Relaxed structures: Ba2TiMnO6

In Ba2TiMnO6, one Ba atom in 8 was replaced by Na or Pb. All runs used one cell of 40 atoms, in which the atoms and the lattice relaxed.

Na substituting for Ba in Ba2TiMnO6 (Fm-3m), 1 in 8, spin-polarized, not the ground state, relaxed in PBEsol (VASP):
{"group": "P-43m", "cell": {"a": 7.814}, "sites": [["Ba", "1b", 0.5, 0.5, 0.5], ["Ba", "3c", 0, 0.5, 0.5], ["Ba", "3d", 0, 0, 0.5], ["Mn", "4e", 0.2532, 0.2532, 0.7468], ["Na", "1a", 0, 0, 0], ["O", "12i", 0.0021, 0.2492, 0.7508], ["O", "12i", 0.2491, 0.2491, 0.5078], ["Ti", "4e", 0.2384, 0.2384, 0.2384]]}

Pb substituting for Ba in Ba2TiMnO6 (Fm-3m), 1 in 8, spin-polarized, not the ground state, relaxed in PBEsol (VASP):
{"group": "P-43m", "cell": {"a": 7.821}, "sites": [["Ba", "1b", 0.5, 0.5, 0.5], ["Ba", "3c", 0, 0.5, 0.5], ["Ba", "3d", 0, 0, 0.5], ["Mn", "4e", 0.2499, 0.2499, 0.7501], ["O", "12i", 0.0038, 0.2487, 0.7513], ["O", "12i", 0.2495, 0.2495, 0.5035], ["Pb", "1a", 0, 0, 0], ["Ti", "4e", 0.2485, 0.2485, 0.2485]]}
